Trigonal Ga5B3N7Sb from first principles

This crystal was modelled from Ga5Al3N7As (P3m1; itself made from GaN by substitution) by replacing Al by B, then replacing As by Sb.

Method
Structure relaxed by r2SCAN+rVV10 in our DFT code. Relaxed separately: rVV10 (our DFT code).

Computing times, on virtual CPUs of a shared AMD EPYC server
Method | k-points | One run
r2SCAN+rVV10 (our DFT code) | 12×12×1 | 56 s on 1 CPU
r2SCAN+rVV10 (VASP) | 12×12×1 | not given
rVV10 (our DFT code) | 12×12×1 | 34 s on 1 CPU
TM (VASP) | 12×12×1 | not given
r2SCAN (VASP) | 12×12×1 | not given
HSE06 (our DFT code) | 11×11×1 | 62 s on 4 CPUs
HISS (our DFT code) | 11×11×1 | 55 s on 4 CPUs
One run is the wall time to compute the 16-atom cell from scratch, at fixed geometry with those k-points, plus any analysis of its bands, orbitals and charges, which differs between methods.

The density of states is a broadened average over interpolated bands, and can be 20% or more from the value at the Fermi level itself.

Structure
Trigonal, P3m1 (No. 156), with a = 2.948 Å, c = 23.203 Å
N 1c (2/3, 1/3, 0.2393), 1b (1/3, 2/3, 0.1508), 1c (2/3, 1/3, 0.4425), 1b (1/3, 2/3, 0.3274), 1c (2/3, 1/3, 0.6471), 1b (1/3, 2/3, 0.5596), 1c (2/3, 1/3, 0.0339)
B 1c (2/3, 1/3, 0.1731), 1b (1/3, 2/3, 0.2625), 1c (2/3, 1/3, 0.5821)
Ga 1c (2/3, 1/3, 0.3606), 1b (1/3, 2/3, 0.4762), 1b (1/3, 2/3, 0.6813), 1c (2/3, 1/3, 0.9506), 1b (1/3, 2/3, 0.0673)
Sb 1b (1/3, 2/3, 0.7958)

Stability
At 0 K, rVV10 finds no imaginary vibration at the zone centre.

Properties
Method | Formation energy (eV/atom) | Volume per atom (Å³) | Density of states within 0.4 eV of E_F (states/eV per atom) | Highest phonon at Γ (cm⁻¹)
r2SCAN+rVV10 | −0.436 | 10.91 | 0.06 | n/a
rVV10 | −0.285 | 11.45 | 0.08 | 1149

It has no band gap in r2SCAN+rVV10. It has none in HSE06 or HISS either.